Relaxed structures: Mn6Co5Ni

One point defect at a time was put into Mn6Co5Ni: Mn vacancy (next to 6 Co and 2 Ni); Mn vacancy (next to 7 Co and 1 Ni). The perfect cell has 24 atoms. Its lattice was held, and the atoms relaxed.

Mn6Co5Ni (Immm), spin-polarized, relaxed in PBEsol:
{"group": "Immm", "cell": {"a": 3.992, "b": 5.647, "c": 11.971}, "sites": [["Co", "2b", 0, 0.5, 0.5], ["Co", "4i", 0, 0, 0.1666], ["Co", "4j", 0, 0.5, 0.1651], ["Mn", "4g", 0, 0.2464, 0], ["Mn", "8l", 0, 0.2519, 0.3319], ["Ni", "2c", 0, 0, 0.5]]}

A neutral Mn vacancy (next to 6 Co and 2 Ni) in Mn6Co5Ni (Immm), 24-atom cell, spin-polarized, relaxed in r2SCAN:
23
Lattice="-2.0187 -2.8552 -6.0516 2.0187 2.8552 -6.0516 4.0375 -5.7104 0" pbc="T T T"
Co 4.035 -5.644 -10.191
Mn 2.025 -1.424 -10.101
Mn 1.97 -4.284 -10.05
Mn 4.031 -4.278 -8.092
Co 2.02 -2.86 -8.072
Mn 0.05 -1.42 -8.091
Co 2.017 0.003 -8.075
Co 2.021 -5.825 -7.921
Ni 4.026 -5.712 -6.052
Mn 2.022 -4.232 -6.052
Co -0.143 -2.768 -6.052
Co 4.178 -2.781 -6.052
Mn 2.02 -1.461 -6.052
Ni 4.049 -0.021 -6.052
Mn 2.017 1.365 -6.052
Co 2.021 -5.825 -4.182
Mn 4.031 -4.278 -4.011
Co 2.02 -2.86 -4.032
Mn 0.05 -1.42 -4.012
Co 2.017 0.003 -4.028
Mn 1.97 -4.284 -2.054
Mn 2.025 -1.424 -2.002
Co 4.035 -5.644 -1.912

A neutral Mn vacancy (next to 6 Co and 2 Ni) in Mn6Co5Ni (Immm), 24-atom cell, spin-polarized, relaxed in PBEsol:
23
Lattice="-1.9958 -2.8236 -5.9854 1.9958 2.8236 -5.9854 3.9917 -5.6471 0" pbc="T T T"
Mn 2.017 -4.257 -9.965
Mn 1.996 -1.402 -9.985
Co 0.002 -0.005 -9.973
Co 1.993 -5.652 -7.955
Mn 3.991 -4.225 -7.996
Co 1.994 -2.815 -7.988
Mn -0.022 -1.414 -7.989
Co 1.999 -0.008 -7.972
Ni 0.018 -5.67 -5.985
Ni 3.978 -5.651 -5.985
Mn 1.995 -4.215 -5.985
Co -0.012 -2.801 -5.985
Co 4.002 -2.818 -5.985
Mn 1.995 -1.428 -5.985
Mn 1.997 1.452 -5.985
Co 1.993 -5.652 -4.016
Mn 3.991 -4.225 -3.975
Co 1.994 -2.815 -3.983
Mn -0.022 -1.414 -3.982
Co 1.999 -0.008 -3.999
Mn 2.017 -4.257 -2.005
Mn 1.996 -1.402 -1.986
Co 0.002 -0.005 -1.998

A neutral Mn vacancy (next to 7 Co and 1 Ni) in Mn6Co5Ni (Immm), 24-atom cell, spin-polarized, relaxed in r2SCAN:
23
Lattice="-2.0187 -2.8552 -6.0516 2.0187 2.8552 -6.0516 4.0375 -5.7104 0" pbc="T T T"
Mn 2.069 -4.278 -10.139
Mn 2.023 -1.408 -10.079
Co 0.003 0.003 -10.094
Co 1.885 -5.595 -8.075
Mn 4.037 -4.268 -8.087
Co 1.903 -2.93 -8.077
Mn 0.002 -1.352 -8.083
Co 2.15 0.1 -8.075
Co -0.004 -2.939 -6.201
Mn 2.019 -7.158 -6.091
Co 4.036 -2.875 -6.051
Mn 2.014 -1.446 -6.058
Ni 4.034 -5.701 -6.049
Mn 2.035 -4.286 -6.004
Mn 1.997 1.41 -5.995
Mn -0.045 -1.436 -4.086
Co 2.025 -5.703 -4.04
Mn 4.037 -4.266 -3.988
Co 2.021 -2.767 -3.92
Co 2.019 -0.082 -3.92
Mn 2.017 -4.337 -1.998
Co 0.117 -0.093 -2.025
Ni 2.018 -2.847 -0.017

A neutral Mn vacancy (next to 7 Co and 1 Ni) in Mn6Co5Ni (Immm), 24-atom cell, spin-polarized, relaxed in PBEsol:
23
Lattice="-1.9958 -2.8236 -5.9854 1.9958 2.8236 -5.9854 3.9917 -5.6471 0" pbc="T T T"
Co 3.989 -5.641 -9.98
Mn 1.995 -1.403 -9.959
Mn 1.967 -4.235 -9.945
Co 1.993 -5.636 -7.964
Mn 3.992 -4.227 -7.997
Co 1.997 -2.821 -7.98
Mn 0 -1.443 -7.998
Co 1.997 -0.003 -7.967
Mn 1.996 -7.08 -6.007
Ni 3.987 -5.64 -5.976
Mn 1.973 -4.205 -5.995
Co -0.002 -2.82 -5.987
Co 3.994 -2.83 -5.978
Mn 1.995 -1.43 -5.986
Mn 2.018 1.424 -5.997
Co 1.999 -5.654 -4.014
Co 1.998 -2.828 -3.992
Mn 0.029 -1.429 -3.955
Co 1.993 0.006 -4.007
Mn 3.992 -4.224 -3.949
Mn 1.996 -4.235 -2.013
Co 0.002 -0.012 -1.994
Ni 2 -2.819 -0.015
